Crystal record: Hg2Sn2S3Te (P4mm)

This crystal was built from Pb2Cd2S3Te (P4mm; itself made from PbS by substitution) by replacing Pb by Hg, then replacing Cd by Sn.

How was it computed?
Structure relaxed by r2SCAN in the program VASP. Also run on that structure: the hybrid HSE06 (VASP). Relaxed separately: PBEsol (VASP) and the machine-learned potential PET-OMat-S.

Computing times, on virtual CPUs of a shared Intel Xeon server
Method | k-points | One run
r2SCAN (VASP) | 10×10×3 | 2.8 min on 4 CPUs
PBEsol (VASP) | 10×10×3 | 2.7 min on 1 CPU
r2SCAN-L (VASP) | 10×10×3 | 2.4 min on 2 CPUs
TPSS (VASP) | 10×10×3 | 3.1 min on 2 CPUs
HSE06 (VASP) | 10×10×4 | 34 min on 16 CPUs
PET-OMat-S | n/a | under 1 s on 1 CPU
One run is the wall time to compute the 8-atom cell from scratch, at fixed geometry with those k-points, plus any analysis of its bands, orbitals and charges, which differs between methods. HSE06 (VASP) takes its exact exchange from every second k-point along each axis.

A machine-learned potential finds that this structure, once disturbed, distorts and gains at least 52 meV per atom. The formation energy's elemental references include the S8 molecule. Optical values are for the mean permittivity over polarisations, from direct transitions, broadened by 0.1 eV or more, and lack excitons, local fields and phonons. They have a k-mesh of their own (16×16×6), which can leave them a few per cent off. Free electrons have Gaussian fillings of 0.2 eV here, and an assumed damping of 0.1 eV. In tests on known metals, the reflectance of orange or red light was typically 5 points off, but up to 30 in coloured ones such as copper and gold. In tests on known crystals, the index and extinction at 193 nm were typically 0.1 off, and at times 0.6. HSE06 tends to make a metal's bands too wide and its moments too large, so a GGA is often nearer to measurement. The density of states is a broadened average over interpolated bands, and can be 20% or more from the value at the Fermi level itself.

Where are the atoms?
The crystal is tetragonal (P4mm). Its primitive cell in POSCAR format:
Hg2Sn2S3Te
1.0
4.0484 0 0
0 4.0484 0
0 0 12.2907
S Sn Te Hg
3 2 1 2
Direct
0.5 0.5 0.5301
0 0 0.7629
0.5 0.5 0.9927
0 0 0.9833
0.5 0.5 0.7413
0 0 0.2648
0.5 0.5 0.2216
0 0 0.5033

What does the calculation predict?
Property | r2SCAN | HSE06 | PBEsol | PET-OMat-S
Formation energy (eV/atom) | −0.219 | n/a | −0.241 | −0.198
Volume per atom (Å³) | 25.18 | n/a | 24.09 | 26.03
Reflectance at 589 nm (%) | 42.9 | n/a | 51.3 | n/a
Refractive index at 589 nm | 3.62 | n/a | 3.77 | n/a
Extinction coefficient at 193 nm | 1.70 | n/a | 1.66 | n/a
Density of states at E_F (states/eV per atom) | 0.31 | 0.23 | 0.34 | n/a

It has no band gap in r2SCAN. It has none in HSE06 either.

What is known of its stability?
At 0 K, PET-OMat-S finds a vibration that is very soft or unstable.